Fe2Co4Pd (R3m)

The starting structure is that of Co (Fm-3m), with 1/7 of the Co replaced by Pd and 2/7 of the Co replaced by Fe in one ordered arrangement.

How was it computed?
VASP relaxed the cell in PBEsol, with PBE PAW potentials (Fe, Co, Pd), a 500 eV cutoff, Gaussian smearing of 0.1 eV. That geometry also served for r2SCAN (VASP). A copy was also relaxed with the machine-learned potential MACE-MPA-0.

Computing times, on virtual CPUs of a shared AMD EPYC server
Method | k-points | One run
PBEsol (VASP) | 16×16×16 | not given
r2SCAN (VASP) | 16×16×16 | not given
TM (VASP) | 16×16×16 | not given
MACE-MPA-0 | n/a | under 1 s on 1 CPU
PBEsol+DMFT (w2dynamics) | 16×16×16 | 23 min on 16 CPUs
One run is the wall time to compute the 7-atom cell from scratch, at fixed geometry with those k-points, plus any analysis of its bands, orbitals and charges, which differs between methods. DMFT's k-points and times are for primitive cells, which can have fewer atoms, and one run covers its bands and all the iterations of its loop.

A machine-learned potential finds that this structure, once disturbed, distorts and gains at least 22 meV per atom. The spins were started parallel, and another order may lie lower.

What does the calculation predict?
Method | Formation energy (eV/atom) | Spin moment per atom (μB) | Volume per atom (Å³) | Bulk modulus (GPa)
PBEsol | 0.107 | 1.71 | 11.38 | n/a
MACE-MPA-0 | 0.101 | n/a | 12.14 | 171
r2SCAN | n/a | 1.86 | n/a | n/a

It has no band gap in PBEsol, and the states at the Fermi level are mainly Co d and Fe d. Dynamical mean-field theory (PBEsol+DMFT in w2dynamics; U = 7.3 eV and J = 0.88 eV on Co d; U = 6.6 eV and J = 0.82 eV on Fe d; U = 5.1 eV and J = 0.7 eV on Pd d) describes the paramagnet at 600 K. Such results depend on U and J. The paramagnet is a metal whose quasiparticles are damped, so its mass enhancement is rough. It has a mass enhancement of 2.6 and unscreened d moments of up to 1.5 μB.

What is known of its stability?
At 0 K, MACE-MPA-0 finds no imaginary vibration at the zone centre. In PBEsol it is unstable against its elements.

Where are the atoms?
{"space_group": "R3m (No. 160, hexagonal axes)", "abc_angstrom": [2.551, 2.551, 42.434], "angles": [90, 90, 120], "sites": [["Fe", "3a", 0, 0, 0.8585], ["Fe", "3a", 0, 0, 0.5727], ["Co", "3a", 0, 0, 0.9984], ["Co", "3a", 0, 0, 0.7102], ["Co", "3a", 0, 0, 0.1463], ["Co", "3a", 0, 0, 0.2856], ["Pd", "3a", 0, 0, 0.4282]]}